Relaxed structures: WMoN2

Biaxial strain was applied to WMoN2 in the (001) plane. Positive strain is tensile. Indices refer to the conventional cell of the ordered crystal (Cc). On the hexagonal axes of the simpler crystal in which Mo and W aren't told apart, (001) is of the type {0001}. The atoms and the rest of the lattice relaxed, so that the only stress is the imposed one.

WMoN2 (Cc), -1% biaxial strain in the (001) plane, relaxed in r2SCAN (VASP):
{"group": "Cc", "cell": {"a": 5.682, "b": 9.939, "c": 5.699, "beta": 90.02}, "sites": [["Mo", "4a", 0.0052, 0.0106, 0.9922], ["Mo", "4a", 0.2386, 0.2632, 0.4899], ["N", "4a", 0.0027, 0.1672, 0.7355], ["N", "4a", 0.2447, 0.4189, 0.7568], ["N", "4a", 0.2517, 0.0874, 0.2561], ["N", "4a", 0.4994, 0.165, 0.7153], ["W", "4a", 0.2666, 0.2409, 0.9899], ["W", "4a", 0.4912, 0.0115, 0.9913]]}

WMoN2 (Cc), -1% biaxial strain in the (001) plane, relaxed in PBEsol (VASP):
{"group": "Cc", "cell": {"a": 5.631, "b": 9.769, "c": 5.705, "beta": 90.07}, "sites": [["Mo", "4a", 0.002, 0.0043, 0.9881], ["Mo", "4a", 0.2395, 0.2565, 0.492], ["N", "4a", 0.247, 0.4174, 0.7505], ["N", "4a", 0.2524, 0.0844, 0.2492], ["N", "4a", 0.4997, 0.1658, 0.7228], ["N", "4a", 0.5, 0.3325, 0.2418], ["W", "4a", 0.261, 0.2447, 0.9918], ["W", "4a", 0.4985, 0.0075, 0.9908]]}

WMoN2 (Cc), -2% biaxial strain in the (001) plane, relaxed in r2SCAN (VASP):
{"group": "Cc", "cell": {"a": 5.625, "b": 9.839, "c": 5.74, "beta": 90.05}, "sites": [["Mo", "4a", 0.0034, 0.0079, 0.5089], ["Mo", "4a", 0.2391, 0.2613, 0.0091], ["N", "4a", 0.0001, 0.335, 0.7348], ["N", "4a", 0.0024, 0.1672, 0.2565], ["N", "4a", 0.2445, 0.4183, 0.2734], ["N", "4a", 0.2513, 0.0868, 0.7721], ["W", "4a", 0.2662, 0.2425, 0.509], ["W", "4a", 0.4929, 0.0105, 0.5091]]}

WMoN2 (Cc), -2% biaxial strain in the (001) plane, relaxed in PBEsol (VASP):
{"group": "Cc", "cell": {"a": 5.574, "b": 9.671, "c": 5.745, "beta": 90.04}, "sites": [["Mo", "4a", 0.0022, 0.0018, 0.506], ["Mo", "4a", 0.2402, 0.254, 0.0101], ["N", "4a", 0.2479, 0.4169, 0.266], ["N", "4a", 0.2531, 0.0841, 0.7647], ["N", "4a", 0.4991, 0.1658, 0.2443], ["N", "4a", 0.4991, 0.3325, 0.7624], ["W", "4a", 0.0001, 0.4944, 0.0095], ["W", "4a", 0.2582, 0.2468, 0.51]]}

WMoN2 (Cc), -3% biaxial strain in the (001) plane, relaxed in r2SCAN (VASP):
{"group": "Cc", "cell": {"a": 5.568, "b": 9.738, "c": 5.787, "beta": 90.08}, "sites": [["Mo", "4a", 0.0034, 0.005, 0.5069], ["Mo", "4a", 0.2366, 0.2578, 0.01], ["N", "4a", 0.2468, 0.4166, 0.2716], ["N", "4a", 0.2536, 0.085, 0.7698], ["N", "4a", 0.4992, 0.3328, 0.7599], ["N", "4a", 0.4994, 0.165, 0.2362], ["W", "4a", 0.2624, 0.243, 0.5098], ["W", "4a", 0.4986, 0.0094, 0.5088]]}

WMoN2 (Cc), -3% biaxial strain in the (001) plane, relaxed in PBEsol (VASP):
{"group": "Cc", "cell": {"a": 5.517, "b": 9.572, "c": 5.792, "beta": 90.02}, "sites": [["Mo", "4a", 0.2565, 0.2471, 0.4899], ["Mo", "4a", 0.4986, 0.4984, 0.9936], ["N", "4a", 0.0005, 0.1674, 0.7391], ["N", "4a", 0.0006, 0.3341, 0.2512], ["N", "4a", 0.2474, 0.4161, 0.7369], ["N", "4a", 0.2519, 0.0833, 0.2358], ["W", "4a", 0.2447, 0.2522, 0.9899], ["W", "4a", 0.4998, 0.0036, 0.4906]]}

WMoN2 (Cc), -3% biaxial strain in the (001) plane, other dimensions held, relaxed in r2SCAN (VASP):
{"group": "Cc", "cell": {"a": 5.568, "b": 9.738, "c": 5.659, "beta": 90.0}, "sites": [["Mo", "4a", 0.0028, 0.0068, 0.9904], ["Mo", "4a", 0.2402, 0.2607, 0.4912], ["N", "4a", 0.0002, 0.3349, 0.7643], ["N", "4a", 0.0031, 0.167, 0.2429], ["N", "4a", 0.2447, 0.4185, 0.2277], ["N", "4a", 0.2507, 0.0871, 0.7282], ["W", "4a", 0.2651, 0.2437, 0.9914], ["W", "4a", 0.4931, 0.01, 0.991]]}

WMoN2 (Cc), -3% biaxial strain in the (001) plane, other dimensions held, relaxed in PBEsol (VASP):
{"group": "Cc", "cell": {"a": 5.517, "b": 9.572, "c": 5.666, "beta": 90.08}, "sites": [["Mo", "4a", 0.258, 0.2468, 0.4903], ["Mo", "4a", 0.498, 0.499, 0.9923], ["N", "4a", 0.0008, 0.1673, 0.7379], ["N", "4a", 0.0012, 0.334, 0.2528], ["N", "4a", 0.2472, 0.4159, 0.7369], ["N", "4a", 0.2514, 0.083, 0.2358], ["W", "4a", 0.2438, 0.2521, 0.9905], ["W", "4a", 0.4996, 0.0045, 0.4906]]}
